Relaxed structures: Ga5AlN6

One point defect at a time was put into Ga5AlN6: Ga vacancy (site 1 of 5); Al-on-Ga antisite (site 1 of 5). The perfect cell has 24 atoms. Its lattice was held, and the atoms relaxed.

Ga5AlN6 (Cm), relaxed in PBE (VASP):
{"group": "Cm", "cell": {"a": 16.639, "b": 3.203, "c": 5.211, "beta": 90.03}, "sites": [["Al", "2a", 0.2224, 0, 0.0026], ["Ga", "2a", 0.0566, 0.5, 0.0012], ["Ga", "2a", 0.1119, 0, 0.501], ["Ga", "2a", 0.2769, 0.5, 0.5011], ["Ga", "2a", 0.3877, 0.5, 0.0005], ["Ga", "2a", 0.4444, 0, 0.5003], ["N", "2a", 0.0557, 0.5, 0.6228], ["N", "2a", 0.1142, 0, 0.1218], ["N", "2a", 0.2225, 0, 0.635], ["N", "2a", 0.2745, 0.5, 0.1192], ["N", "2a", 0.3885, 0.5, 0.6223], ["N", "2a", 0.4445, 0, 0.1224]]}

A neutral Ga vacancy (site 1 of 5) in Ga5AlN6 (Cm), 24-atom cell, spin-polarized, relaxed in PBE (VASP):
23
Lattice="0.0015 -3.2032 5.2106 -0.0015 -3.2032 -5.2106 8.3197 1.6016 0.0024" pbc="T T T"
N 6.417 -1.604 -4.573
Ga 3.713 -3.207 -2.6
Ga 6.449 -1.614 -2.614
N 7.37 -3.198 -1.97
N 1.927 -3.342 -1.909
N 4.604 -1.61 -1.897
N 7.202 0.001 -1.91
Al 4.618 -4.811 0.013
Ga 1.881 -3.185 0.024
Ga 7.363 -3.205 0.015
Al 4.625 -1.602 0.018
Ga 1.878 -0.017 0.026
Ga 7.394 0.003 0.003
N 0.924 -4.805 0.463
N 3.768 -3.202 0.634
N 0.92 -1.601 0.636
N 6.426 -1.598 0.63
N 3.764 -0.007 0.633
Ga 3.726 -3.209 2.611
Ga 0.886 -1.592 2.596
Ga 6.478 -1.586 2.585
N 1.933 -3.051 3.301
N 4.645 -1.606 3.31

A neutral Al-on-Ga antisite (site 1 of 5) in Ga5AlN6 (Cm), 24-atom cell, relaxed in PBE (VASP):
24
Lattice="0.0015 -3.2032 5.2106 -0.0015 -3.2032 -5.2106 8.3197 1.6016 0.0024" pbc="T T T"
N 6.419 -1.605 -4.579
Ga 3.703 -3.199 -2.598
Al 0.926 -1.602 -2.599
Ga 6.467 -1.599 -2.599
N 1.829 -3.167 -1.98
N 7.394 -3.204 -1.954
N 7.441 0 -1.985
N 4.623 -1.599 -1.904
Al 4.618 -4.805 0.012
Ga 1.862 -3.206 0.003
Ga 7.387 -3.203 0.02
Al 4.619 -1.601 0.013
Ga 1.862 0.003 0.004
Ga 7.383 0 -0.004
N 3.749 -3.203 0.617
N 0.923 -1.602 0.641
N 6.42 -1.598 0.634
N 3.748 0 0.619
N 0.928 -4.805 0.692
Ga 3.701 -3.207 2.611
Ga 0.926 -1.602 2.609
Ga 6.465 -1.604 2.613
N 1.829 -3.239 3.231
N 4.614 -1.604 3.305
